Hg2Zn4TeSSe4 (C2)

Hg2Zn4TeSSe4 was derived from HgZn2SSe2 (Imm2; itself made from ZnSe by substitution) by replacing 50% of the S by Te in an ordered pattern.

Structure relaxed by HSE06 in our DFT code. Relaxed separately: r2SCAN (our DFT code) and r2SCAN+D4+SOC (our DFT code).

Computing times, on virtual CPUs of a shared AMD EPYC server
Method | k-points | One run
HSE06 (our DFT code) | 3×3×3 | 1.7 min on 2 CPUs
r2SCAN (our DFT code) | 5×5×5 | 4.5 min on 1 CPU
r2SCAN+D4+SOC (our DFT code) | 5×5×5 | 2.5 min on 4 CPUs
TASK (GPAW) | 5×5×5 | not given
HISS (our DFT code) | 3×3×3 | 1.8 min on 2 CPUs
G0W0@r2SCAN (VASP) | 2×2×2 | not given
evGW@r2SCAN (VASP) | 2×2×2 | not given
One run is the wall time to compute the 12-atom cell from scratch, at fixed geometry with those k-points, plus any analysis of its bands, orbitals and charges, which differs between methods. Semilocal runs correct the energies, forces and stresses of HSE06 (our DFT code) and HISS (our DFT code) for a coarse k-mesh, and a single run's time leaves them out.

The formation energy's elemental references include the S8 molecule. The HSE06 k-mesh is coarse, which can put its gap about 0.05 eV off.

The crystal is monoclinic (C2). Its primitive cell in extended XYZ format, in Å:
12
Lattice="-4.1382 4.1523 0 -4.1388 -4.1528 0 2.0694 2.0764 8.8863" pbc="T T T"
Te -4.138 2.076 7.201
S 0 2.076 7.213
Zn -0.007 0.177 5.819
Zn -4.131 -0.178 5.819
Zn -2.109 2.098 3.052
Zn -6.168 2.054 3.052
Se -2.069 4.152 4.444
Se -2.069 0 4.415
Se -4.138 2.076 1.653
Se -4.139 -2.077 1.714
Hg -0.086 0.027 0.025
Hg -4.053 -0.027 0.025

Property | Method and value
Band gap (eV) | HSE06 gives 1.28, r2SCAN gives 0.78, r2SCAN+D4+SOC gives 0.74
Formation energy (eV/atom) | HSE06 gives −0.640, r2SCAN gives −0.605, r2SCAN+D4+SOC gives −0.612
Volume per atom (Å³) | HSE06 gives 25.45, r2SCAN gives 25.16, r2SCAN+D4+SOC gives 24.78
Harmonic-mean electron mass (m_e) | r2SCAN gives 0.079, r2SCAN+D4+SOC gives 0.080

In HSE06 the gap is direct in this ordered cell. evGW@r2SCAN tends to overestimate gaps. The self-consistent evGW@r2SCAN in the program VASP gives a band gap of 1.40 eV. OptB88-vdW in the program VASP disagrees on the band gap, giving 0.23 eV. Local-orbital PBEsol in the program GPAW disagrees on the band gap, giving 0.27 eV.

At 0 K, HSE06 finds no imaginary vibration at the zone centre.